Relaxed structures: Ru2NiAl3

Biaxial strain was applied to Ru2NiAl3 in the (0001) plane. Positive strain is tensile. Indices refer to the conventional cell of the ordered crystal (P-3m1). On the cubic axes of the simpler crystal in which Ni and Ru aren't told apart, (0001) is of the type {111}. The atoms and the rest of the lattice relaxed, so that the only stress is the imposed one.

Ru2NiAl3 (P-3m1), relaxed in vdW-DF3-opt2 (Quantum ESPRESSO):
{"group": "P-3m1", "cell": {"a": 4.184, "c": 5.102}, "sites": [["Al", "1a", 0, 0, 0], ["Al", "2d", "1/3", "2/3", 0.6679], ["Ni", "1b", 0, 0, 0.5], ["Ru", "2d", "1/3", "2/3", 0.1742]]}

Ru2NiAl3 (P-3m1), +1.5% biaxial strain in the (0001) plane, relaxed in r2SCAN (our DFT code):
{"group": "P-3m1", "cell": {"a": 4.228, "c": 5.04}, "sites": [["Al", "1a", 0, 0, 0], ["Al", "2d", "1/3", "2/3", 0.6707], ["Ni", "1b", 0, 0, 0.5], ["Ru", "2d", "1/3", "2/3", 0.1748]]}

Ru2NiAl3 (P-3m1), +1.5% biaxial strain in the (0001) plane, relaxed in PBEsol (our DFT code):
{"group": "P-3m1", "cell": {"a": 4.222, "c": 5.031}, "sites": [["Al", "1a", 0, 0, 0], ["Al", "2d", "1/3", "2/3", 0.6696], ["Ni", "1b", 0, 0, 0.5], ["Ru", "2d", "1/3", "2/3", 0.1738]]}

Ru2NiAl3 (P-3m1), +1.5% biaxial strain in the (0001) plane, relaxed in vdW-DF3-opt2 (Quantum ESPRESSO):
{"group": "P-3m1", "cell": {"a": 4.246, "c": 5.06}, "sites": [["Al", "1a", 0, 0, 0], ["Al", "2d", "1/3", "2/3", 0.6694], ["Ni", "1b", 0, 0, 0.5], ["Ru", "2d", "1/3", "2/3", 0.1739]]}

Ru2NiAl3 (P-3m1), +1.5% biaxial strain in the (0001) plane, relaxed in HSE06 (our DFT code):
{"group": "P-3m1", "cell": {"a": 4.218, "c": 5.021}, "sites": [["Al", "1a", 0, 0, 0], ["Al", "2d", "1/3", "2/3", 0.6725], ["Ni", "1b", 0, 0, 0.5], ["Ru", "2d", "1/3", "2/3", 0.1756]]}

Ru2NiAl3 (P-3m1), +3% biaxial strain in the (0001) plane, relaxed in r2SCAN (our DFT code):
{"group": "P-3m1", "cell": {"a": 4.29, "c": 5.006}, "sites": [["Al", "1a", 0, 0, 0], ["Al", "2d", "1/3", "2/3", 0.6718], ["Ni", "1b", 0, 0, 0.5], ["Ru", "2d", "1/3", "2/3", 0.1746]]}

Ru2NiAl3 (P-3m1), +3% biaxial strain in the (0001) plane, relaxed in PBEsol (our DFT code):
{"group": "P-3m1", "cell": {"a": 4.284, "c": 4.996}, "sites": [["Al", "1a", 0, 0, 0], ["Al", "2d", "1/3", "2/3", 0.6708], ["Ni", "1b", 0, 0, 0.5], ["Ru", "2d", "1/3", "2/3", 0.1736]]}

Ru2NiAl3 (P-3m1), +3% biaxial strain in the (0001) plane, relaxed in vdW-DF3-opt2 (Quantum ESPRESSO):
{"group": "P-3m1", "cell": {"a": 4.309, "c": 5.024}, "sites": [["Al", "1a", 0, 0, 0], ["Al", "2d", "1/3", "2/3", 0.6705], ["Ni", "1b", 0, 0, 0.5], ["Ru", "2d", "1/3", "2/3", 0.1737]]}

Ru2NiAl3 (P-3m1), +3% biaxial strain in the (0001) plane, relaxed in HSE06 (our DFT code):
{"group": "P-3m1", "cell": {"a": 4.28, "c": 4.987}, "sites": [["Al", "1a", 0, 0, 0], ["Al", "2d", "1/3", "2/3", 0.6737], ["Ni", "1b", 0, 0, 0.5], ["Ru", "2d", "1/3", "2/3", 0.1754]]}

Ru2NiAl3 (P-3m1), +4.5% biaxial strain in the (0001) plane, relaxed in r2SCAN (our DFT code):
{"group": "P-3m1", "cell": {"a": 4.353, "c": 4.976}, "sites": [["Al", "1a", 0, 0, 0], ["Al", "2d", "1/3", "2/3", 0.6727], ["Ni", "1b", 0, 0, 0.5], ["Ru", "2d", "1/3", "2/3", 0.1745]]}

Ru2NiAl3 (P-3m1), +4.5% biaxial strain in the (0001) plane, relaxed in PBEsol (our DFT code):
{"group": "P-3m1", "cell": {"a": 4.347, "c": 4.966}, "sites": [["Al", "1a", 0, 0, 0], ["Al", "2d", "1/3", "2/3", 0.6716], ["Ni", "1b", 0, 0, 0.5], ["Ru", "2d", "1/3", "2/3", 0.1734]]}

Ru2NiAl3 (P-3m1), +4.5% biaxial strain in the (0001) plane, relaxed in vdW-DF3-opt2 (Quantum ESPRESSO):
{"group": "P-3m1", "cell": {"a": 4.372, "c": 4.994}, "sites": [["Al", "1a", 0, 0, 0], ["Al", "2d", "1/3", "2/3", 0.6715], ["Ni", "1b", 0, 0, 0.5], ["Ru", "2d", "1/3", "2/3", 0.1736]]}

Ru2NiAl3 (P-3m1), +4.5% biaxial strain in the (0001) plane, relaxed in HSE06 (our DFT code):
{"group": "P-3m1", "cell": {"a": 4.343, "c": 4.957}, "sites": [["Al", "1a", 0, 0, 0], ["Al", "2d", "1/3", "2/3", 0.6746], ["Ni", "1b", 0, 0, 0.5], ["Ru", "2d", "1/3", "2/3", 0.1753]]}

Ru2NiAl3 (P-3m1), +4.5% biaxial strain in the (0001) plane, relaxed in LDA (SIESTA):
{"group": "P-3m1", "cell": {"a": 4.316, "c": 4.932}, "sites": [["Al", "1a", 0, 0, 0], ["Al", "2d", "1/3", "2/3", 0.671], ["Ni", "1b", 0, 0, 0.5], ["Ru", "2d", "1/3", "2/3", 0.1735]]}

Ru2NiAl3 (P-3m1), +4.5% biaxial strain in the (0001) plane, other dimensions held, relaxed in r2SCAN (our DFT code):
{"group": "P-3m1", "cell": {"a": 4.353, "c": 5.08}, "sites": [["Al", "1a", 0, 0, 0], ["Al", "2d", "1/3", "2/3", 0.6725], ["Ni", "1b", 0, 0, 0.5], ["Ru", "2d", "1/3", "2/3", 0.1745]]}

Ru2NiAl3 (P-3m1), +4.5% biaxial strain in the (0001) plane, other dimensions held, relaxed in PBEsol (our DFT code):
{"group": "P-3m1", "cell": {"a": 4.347, "c": 5.072}, "sites": [["Al", "1a", 0, 0, 0], ["Al", "2d", "1/3", "2/3", 0.6714], ["Ni", "1b", 0, 0, 0.5], ["Ru", "2d", "1/3", "2/3", 0.1734]]}

Ru2NiAl3 (P-3m1), +4.5% biaxial strain in the (0001) plane, other dimensions held, relaxed in vdW-DF3-opt2 (Quantum ESPRESSO):
{"group": "P-3m1", "cell": {"a": 4.372, "c": 5.102}, "sites": [["Al", "1a", 0, 0, 0], ["Al", "2d", "1/3", "2/3", 0.6711], ["Ni", "1b", 0, 0, 0.5], ["Ru", "2d", "1/3", "2/3", 0.1736]]}

Ru2NiAl3 (P-3m1), +4.5% biaxial strain in the (0001) plane, other dimensions held, relaxed in HSE06 (our DFT code):
{"group": "P-3m1", "cell": {"a": 4.343, "c": 5.061}, "sites": [["Al", "1a", 0, 0, 0], ["Al", "2d", "1/3", "2/3", 0.6746], ["Ni", "1b", 0, 0, 0.5], ["Ru", "2d", "1/3", "2/3", 0.1753]]}
